Crystal record: Cs3RbAg2Bi2 (Pm)

The starting structure is a calculated one from the Open Quantum Materials Database.

HSE06: hybrid DFT (our DFT code), gave the structure
r2SCAN: meta-GGA DFT (our DFT code), relaxed for itself
PET-OMat-S+D3(BJ): machine-learned potential, relaxed for itself

Computing times, on virtual CPUs of a shared AMD EPYC server
Method | k-points | One run
HSE06 (our DFT code) | 4×4×4 | 96 s on 4 CPUs
r2SCAN (our DFT code) | 4×4×4 | 97 s on 1 CPU
r2SCAN+rVV10 (VASP) | 4×4×4 | not given
TASK (VASP) | 4×4×4 | not given
LC-ωPBE (our DFT code) | 3×3×3 | 1.7 min on 2 CPUs
PET-OMat-S+D3(BJ) | n/a | under 1 s on 1 CPU
One run is the wall time to compute the 8-atom cell from scratch, at fixed geometry with those k-points, plus any analysis of its bands, orbitals and charges, which differs between methods. Semilocal runs correct the energies, forces and stresses of LC-ωPBE (our DFT code) for a coarse k-mesh, and a single run's time leaves them out.

Spin-orbit coupling is left out of the properties listed below, though the crystal holds Bi.

Property | Method and value
Band gap (eV) | HSE06 gives 1.23, r2SCAN gives 1.12
Formation energy (eV/atom) | HSE06 gives −0.386, r2SCAN gives −0.425, PET-OMat-S+D3(BJ) gives −0.278
Volume per atom (Å³) | HSE06 gives 44.14, r2SCAN gives 43.35, PET-OMat-S+D3(BJ) gives 42.00
Bulk modulus (GPa) | PET-OMat-S+D3(BJ) gives 13
Harmonic-mean electron mass (m_e) | r2SCAN gives 0.214
Harmonic-mean hole mass (m_e) | r2SCAN gives 1.77

In HSE06 the gap is direct. LC-ωPBE typically makes a semiconductor's gap 4.5 eV too wide. The hybrid LC-ωPBE in our DFT code disagrees on the band gap, giving 5.28 eV. TASK in the program VASP disagrees on the band gap, giving 2.13 eV.

At 0 K, HSE06 finds no imaginary vibration at the zone centre, though PBEsol in our DFT code finds a vibration that is very soft or unstable.

The crystal is monoclinic (Pm). Its primitive cell in POSCAR format:
Cs3RbAg2Bi2
1.0
7.1215 0 -0.0721
0 6.9447 0
-2.0912 0 7.1605
Rb Ag Cs Bi
1 2 3 2
Direct
0.2966 0.5 0.3263
0.4794 0.2478 0.8223
0.4794 0.7522 0.8223
0.0041 0 0.9982
0.6575 0 0.3289
0.9539 0.5 0.6557
0.2307 0 0.5666
0.7156 0.5 0.0831